Relaxed structures: CsNa2BO3

The outermost plane of O on both faces of a (100) film of CsNa2BO3 was replaced by S or Se. The film has 21 atoms in its cell. They relaxed, at the in-plane lattice that an earlier step gave it.

A (100) film of CsNa2BO3, about 9 Å thick, relaxed in PBE (VASP):
21
Lattice="6.3216 0 0 0 5.6748 0 0 0 21.269" pbc="T T F"
O 3.161 3.614 6.708
Cs 0 4.921 7.228
O 3.161 0.15 7.769
B 3.161 4.426 7.823
Na 1.876 2.042 7.901
Na 4.446 2.042 7.901
O 3.161 3.756 9.082
O 0 1.996 9.415
Cs 3.161 0.68 10.634
B 0 1.249 10.634
Na 1.43 3.695 10.634
Na 4.892 3.695 10.634
O 0 5.546 10.634
O 0 1.996 11.854
O 3.161 3.756 12.187
Na 1.876 2.042 13.367
Na 4.446 2.042 13.367
B 3.161 4.426 13.446
O 3.161 0.15 13.5
Cs 0 4.921 14.041
O 3.161 3.614 14.561

A (100) film of CsNa2BO3, about 9 Å thick, with S for the outermost O, relaxed in PBE (VASP):
21
Lattice="6.3216 0 0 0 5.6748 0 0 0 20.8449" pbc="T T F"
Cs 0 5.031 5.594
S 3.161 3.544 5.886
O 3.161 0.158 7.585
B 3.161 4.482 7.614
Na 1.758 1.97 7.738
Na 4.563 1.97 7.738
O 3.161 3.667 8.729
O 0 2.035 9.22
Cs 3.161 0.71 10.422
B 0 1.273 10.422
Na 1.371 3.743 10.422
Na 4.951 3.743 10.422
O 0 5.578 10.422
O 0 2.035 11.625
O 3.161 3.667 12.116
Na 1.758 1.97 13.107
Na 4.563 1.97 13.107
B 3.161 4.482 13.231
O 3.161 0.158 13.26
S 3.161 3.544 14.959
Cs 0 5.031 15.251

A (100) film of CsNa2BO3, about 9 Å thick, with Se for the outermost O, relaxed in PBE (VASP):
21
Lattice="6.3216 0 0 0 5.6748 0 0 0 20.8449" pbc="T T F"
Cs 0 5.117 5.252
Se 3.161 3.504 5.695
O 3.161 0.156 7.599
B 3.161 4.495 7.637
Na 1.724 1.953 7.705
Na 4.598 1.953 7.705
O 3.161 3.635 8.699
O 0 2.031 9.222
Cs 3.161 0.744 10.422
B 0 1.27 10.422
Na 1.36 3.74 10.422
Na 4.962 3.74 10.422
O 0 5.574 10.422
O 0 2.031 11.623
O 3.161 3.635 12.146
Na 1.724 1.953 13.14
Na 4.598 1.953 13.14
O 3.161 0.156 13.246
B 3.161 4.495 13.208
Se 3.161 3.504 15.15
Cs 0 5.117 15.593
